Orthorhombic Li2SOH2 from first principles

This crystal was derived from LiOH (Ama2) by replacing 50% of the O by S in an ordered pattern.

VASP relaxed the cell in HSE06, with PBE PAW potentials (H, Li_sv, O, S), a 520 eV cutoff, Gaussian smearing of 0.02 eV, 25% exact exchange screened at 0.2 1/Å, and energies, forces and stresses corrected to twice the k-points along each axis by r2SCAN's change. A copy was also relaxed with r2SCAN (VASP).

Computing times, on virtual CPUs of a shared Intel Xeon server
Method | k-points | One run
HSE06 (VASP) | 4×4×3 | not given
r2SCAN (VASP) | 6×6×5 | not given
TPSS (Quantum ESPRESSO) | 6×6×5 | 2.6 min on 6 CPUs
revM06 (VASP) | 3×3×3 | not given
RPA@r2SCAN (VASP) | n/a | not given
One run is the wall time to compute the 12-atom cell from scratch, at fixed geometry with those k-points, plus any analysis of its bands, orbitals and charges, which differs between methods. Semilocal runs correct the energies, forces and stresses of HSE06 (VASP) for a coarse k-mesh, and a single run's time leaves them out. The RPA's time for a cell covers about twenty starts of its program, on the primitive cell and several k-meshes, which count as one run.

The formation energy's elemental references include the S8 molecule. The HSE06 k-mesh is coarse, which can put its gap about 0.05 eV off.

The crystal is orthorhombic (Pmn21). Its primitive cell in POSCAR format:
Li2SOH2
1.0
0 0 5.1252
0 -4.7034 0
5.5067 0 0
H Li S O
4 4 2 2
Direct
0.5059 0.9067 0.25
0.8572 0.4721 0.25
0.3572 0.0279 0.75
0.0059 0.5933 0.75
0.0091 0.0966 0.0024
0.5091 0.4034 0.9976
0.0091 0.0966 0.4976
0.5091 0.4034 0.5024
0.2798 0.7639 0.25
0.7798 0.7361 0.75
0.7828 0.283 0.25
0.2828 0.217 0.75

Property | HSE06 | r2SCAN
Band gap (eV) | 4.57 | 3.77
Formation energy (eV/atom) | −1.200 | −1.256
Volume per atom (Å³) | 11.06 | 10.94
Harmonic-mean electron mass (m_e) | n/a | 0.726

In HSE06 the gap is direct in this ordered cell; the valence edge is mainly S p. revM06 typically makes a semiconductor's gap 1.3 eV too wide. The hybrid revM06 in the program VASP disagrees on the band gap, giving 6.04 eV. AK13 in the program VASP disagrees on the harmonic-mean electron mass, giving 0.951 m_e.

At 0 K, PBEsol in the program VASP finds no imaginary vibration at the zone centre, though the machine-learned potential SevenNet-l3i5 finds it unstable, with imaginary vibration at the zone centre (down to 231i cm⁻¹). Its HSE06 energy of mixing from LiOH and LiSH in the Ama2 structure is +31 meV/atom. The RPA's numerical error is about 5 meV per atom in a crystal with a clear gap and 15 in one without, or at times three times that, so it doesn't resolve smaller differences. In RPA@r2SCAN (VASP), at the HSE06 geometry, this crystal's formation energy from the elements is −1.277 eV/atom, and its energy of mixing from LiOH and LiSH in the Ama2 structure is 24.0 meV/atom.